Triclinic Sn2Si7C from first principles

The starting structure is that of Si (Fd-3m), with 1/10 of the Si replaced by C and 1/5 of the Si replaced by Sn in one ordered arrangement.

How was it computed?
VASP relaxed the cell in r2SCAN, with PBE PAW potentials (C, Si, Sn_d), a 520 eV cutoff, Gaussian smearing of 0.02 eV. A copy was also relaxed with PBEsol (VASP) and the machine-learned potential SevenNet-l3i5.

Computing times, on virtual CPUs of a shared server
Method | k-points | One run
r2SCAN (VASP) | 7×5×7 | not given
r2SCAN (GPAW) | 7×5×7 | 13 min on 8 CPUs
PBEsol (VASP) | 7×5×7 | not given
SevenNet-l3i5 | n/a | under 1 s on 1 CPU
One run is the wall time to compute the 10-atom cell from scratch, at fixed geometry with those k-points, plus any analysis of its bands, orbitals and charges, which differs between methods.

To within 0.02 Å, the relaxed crystal has the higher symmetry Cm. In a test of crystals so near a higher symmetry, about one in twenty had stopped over 1 meV per atom short of its minimum. The formation energy's elemental references include diamond-cubic C.

What does the calculation predict?
Property | r2SCAN | PBEsol | SevenNet-l3i5
Formation energy (eV/atom) | 0.260 | 0.235 | 0.242
Volume per atom (Å³) | 20.13 | 19.87 | 20.26
Bulk modulus (GPa) | n/a | 84 | 72
Shear modulus (GPa) | n/a | 51 | 29
Debye temperature from elasticity (K) | n/a | 452 | 342
Highest TO phonon at Γ (cm⁻¹) | n/a | 712 | 645

It has no band gap in r2SCAN.

What is known of its stability?
At 0 K, PBEsol finds no imaginary vibration at the zone centre. In r2SCAN it is unstable against its elements.

Where are the atoms?
The crystal is triclinic (P1). Its primitive cell in extended XYZ format, in Å:
10
Lattice="-3.8222 0.0008 -0.0007 0.0011 -5.4465 0.0009 1.9122 2.6896 9.6677" pbc="T T T"
C 0.001 -2.655 3.896
Si 0.003 -1.374 5.33
Si -1.909 1.057 7.74
Si -1.908 0.02 5.62
Si 0 -1.391 9.665
Si -0.003 -1.653 2.26
Si -0.001 -2.755 0.148
Si -1.906 -3.655 4.02
Sn 0.004 -2.748 7.517
Sn -1.914 0.012 2.145